Relaxed structures: Ge3Si3N8

Biaxial strain was applied to Ge3Si3N8 in the (001) plane. Positive strain is tensile. Indices refer to the conventional cell of the ordered crystal (Cc). On the hexagonal axes of the simpler crystal in which Si and Ge aren't told apart, (001) is of the type {0001}. The atoms and the rest of the lattice relaxed, so that the only stress is the imposed one.

Ge3Si3N8 (Cc), +1% biaxial strain in the (001) plane, relaxed in PBEsol (VASP):
{"group": "Cc", "cell": {"a": 8.093, "b": 14.01, "c": 5.742, "beta": 90.61}, "sites": [["Ge", "4a", 0.0331, 0.1265, 0.5052], ["Ge", "4a", 0.1744, 0.0829, 0.0046], ["Ge", "4a", 0.3281, 0.2445, 0.3114], ["N", "4a", 0.0054, 0.3372, 0.8547], ["N", "4a", 0.1556, 0.1661, 0.7608], ["N", "4a", 0.1622, 0.1575, 0.2632], ["N", "4a", 0.1851, 0.4968, 0.7709], ["N", "4a", 0.2811, 0.3325, 0.5424], ["N", "4a", 0.3412, 0.305, 0.0258], ["N", "4a", 0.3775, 0.0191, 0.0317], ["N", "4a", 0.4923, 0.4972, 0.5102], ["Si", "4a", 0.1985, 0.2875, 0.8027], ["Si", "4a", 0.2879, 0.4574, 0.5173], ["Si", "4a", 0.4778, 0.0407, 0.303]]}

Ge3Si3N8 (Cc), +2% biaxial strain in the (001) plane, relaxed in PBEsol (VASP):
{"group": "Cc", "cell": {"a": 8.173, "b": 14.149, "c": 5.71, "beta": 90.59}, "sites": [["Ge", "4a", 0.1715, 0.2565, 0.1883], ["Ge", "4a", 0.3252, 0.4178, 0.4956], ["Ge", "4a", 0.4685, 0.3736, 0.9948], ["N", "4a", 0.0079, 0.0029, 0.9899], ["N", "4a", 0.1219, 0.4806, 0.4693], ["N", "4a", 0.1588, 0.1954, 0.4751], ["N", "4a", 0.2192, 0.1676, 0.9585], ["N", "4a", 0.3145, 0.0044, 0.7281], ["N", "4a", 0.3358, 0.3438, 0.2349], ["N", "4a", 0.3469, 0.3334, 0.7378], ["N", "4a", 0.4945, 0.1627, 0.6464], ["Si", "4a", 0.0212, 0.4588, 0.1971], ["Si", "4a", 0.2114, 0.0432, 0.9829], ["Si", "4a", 0.3027, 0.2126, 0.6973]]}

Ge3Si3N8 (Cc), +3% biaxial strain in the (001) plane, relaxed in PBEsol (VASP):
{"group": "Cc", "cell": {"a": 8.254, "b": 14.287, "c": 5.68, "beta": 90.6}, "sites": [["Ge", "4a", 0.0301, 0.1263, 0.5053], ["Ge", "4a", 0.175, 0.0816, 0.0043], ["Ge", "4a", 0.329, 0.2427, 0.3121], ["N", "4a", 0.0059, 0.3375, 0.8529], ["N", "4a", 0.1505, 0.1672, 0.764], ["N", "4a", 0.1664, 0.155, 0.2673], ["N", "4a", 0.1857, 0.4948, 0.7721], ["N", "4a", 0.2805, 0.3324, 0.5406], ["N", "4a", 0.3414, 0.3041, 0.0241], ["N", "4a", 0.3786, 0.0197, 0.0295], ["N", "4a", 0.4918, 0.4971, 0.5099], ["Si", "4a", 0.1963, 0.2873, 0.8028], ["Si", "4a", 0.2891, 0.4563, 0.5164], ["Si", "4a", 0.4796, 0.0416, 0.3027]]}

Ge3Si3N8 (Cc), +3% biaxial strain in the (001) plane, other dimensions held, relaxed in PBEsol (VASP):
{"group": "Cc", "cell": {"a": 8.254, "b": 14.287, "c": 5.777, "beta": 90.64}, "sites": [["Ge", "4a", 0.0315, 0.1265, 0.5066], ["Ge", "4a", 0.1743, 0.0822, 0.0062], ["Ge", "4a", 0.3289, 0.2434, 0.31], ["N", "4a", 0.006, 0.3375, 0.8491], ["N", "4a", 0.1501, 0.1669, 0.7655], ["N", "4a", 0.1662, 0.1548, 0.2685], ["N", "4a", 0.186, 0.4951, 0.7727], ["N", "4a", 0.2806, 0.3322, 0.5406], ["N", "4a", 0.3412, 0.3042, 0.0234], ["N", "4a", 0.3787, 0.0195, 0.0295], ["N", "4a", 0.4918, 0.4973, 0.5114], ["Si", "4a", 0.1973, 0.2875, 0.8014], ["Si", "4a", 0.2886, 0.4568, 0.5176], ["Si", "4a", 0.4789, 0.0411, 0.3014]]}
